Monoclinic Na4Y2ScInSe8 from first principles

Na4Y2ScInSe8 was modelled from Na2YScSe4 (P2/m) by replacing 50% of the Sc by In in an ordered pattern.

The geometry is from HSE06 (VASP, 450 eV cutoff) under symmetry constraints. Values from r2SCAN (VASP) and the machine-learned potential PET-OMat-S follow a separate relaxation.

Computing times, on virtual CPUs of a shared Intel Xeon server
Method | k-points | One run
HSE06 (VASP) | 2×2×2 | not given
r2SCAN (VASP) | 4×4×4 | not given
mBJ (VASP) | 4×4×4 | not given
TASK (GPAW) | 4×4×4 | 25 min on 8 CPUs
PET-OMat-S | n/a | under 1 s on 1 CPU
One run is the wall time to compute the 16-atom cell from scratch, at fixed geometry with those k-points, plus any analysis of its bands, orbitals and charges, which differs between methods. Semilocal runs correct the energies, forces and stresses of HSE06 (VASP) for a coarse k-mesh, and a single run's time leaves them out.

The HSE06 k-mesh is coarse, which can put its gap about 0.05 eV off.

The crystal is monoclinic (C2/m). Its primitive cell in fractional coordinates:
a, b, c = 8.08, 8.08, 8.382 Å; α, β, γ = 118.75°, 118.75°, 60.09°
Na 0 0 0
Na 0.5 0.5 0
Na 0 0.5 0
Na 0.5 0 0
In 0 0 0.5
Sc 0.5 0.5 0.5
Se 0.2395 0.2395 0.7292
Se 0.7364 0.7364 0.7248
Se 0.7605 0.7605 0.2708
Se 0.2636 0.2636 0.2752
Se 0.2575 0.7518 0.2776
Se 0.7518 0.2575 0.2776
Se 0.2482 0.7425 0.7224
Se 0.7425 0.2482 0.7224
Y 0.5 0 0.5
Y 0 0.5 0.5

Method | Band gap (eV) | Formation energy (eV/atom) | Volume per atom (Å³) | Bulk modulus (GPa)
HSE06 | 1.38 | −1.636 | 24.65 | n/a
r2SCAN | 0.94 | −1.700 | 24.57 | n/a
PET-OMat-S | n/a | −1.439 | 25.21 | 38

In HSE06 the gap is direct in this ordered cell; the valence edge is mainly Se p. Local-orbital LDA in the program SIESTA disagrees on the band gap, giving 0.33 eV. LDA in the program GPAW disagrees on the band gap, giving 0.33 eV. The hybrid DD-r2SCANH in the program VASP has no result, as it needs a permittivity, and no sound one was reached.

At 0 K, PET-OMat-S finds no imaginary vibration at the zone centre. Its HSE06 energy of mixing from Na2YScSe4 and Na2YInSe4 in the P2/m structure is +4 meV/atom.